Relaxed structures: VSe2

The amount of Sb in VSe2 was varied, by putting it in place of one Se atom (site 1 of 2) in cells of 36 and 12 atoms. In each cell the atoms and the lattice relaxed.

VSe2 (P63/mmc), spin-polarized, relaxed in rVV10 (our DFT code):
{"group": "P6_3/mmc", "cell": {"a": 3.396, "c": 25.033}, "sites": [["Se", "4f", "1/3", "2/3", 0.063], ["Se", "4f", "1/3", "2/3", 0.6862], ["V", "2a", 0, 0, 0], ["V", "2b", 0, 0, 0.25]]}

Sb substituting for Se (site 1 of 2) in VSe2 (P63/mmc), 12.5% Sb, spin-polarized, relaxed in rVV10 (our DFT code):
12
Lattice="3.3812 0 0 -1.6906 2.9282 0 0 0 25.7992" pbc="T T T"
Sb 0 1.952 1.67
Se 1.691 0.976 5.097
V 0 0 6.702
Se 1.691 0.976 8.304
Se 0 1.952 11.396
V 0 0 12.977
Se 1.691 0.976 14.56
Se 0 1.952 17.643
V 0 0 19.243
Se 0 1.952 20.841
Se 1.691 0.976 23.879
V 0 0 25.383

Sb substituting for Se (site 1 of 2) in VSe2 (P63/mmc), 12.5% Sb, spin-polarized, relaxed in r2SCAN+D3(BJ) (GPAW) (doubtful):
12
Lattice="3.3569 0 0 -1.6784 2.9071 0 0 0 25.5998" pbc="T T T"
Sb 0 1.938 1.66
Se 1.678 0.969 5.075
V 0 0 6.652
Se 1.678 0.969 8.227
Se 0 1.938 11.324
V 0 0 12.875
Se 1.678 0.969 14.426
Se 0 1.938 17.519
V 0 0 19.093
Se 0 1.938 20.665
Se 1.678 0.969 23.707
V 0 0 25.174
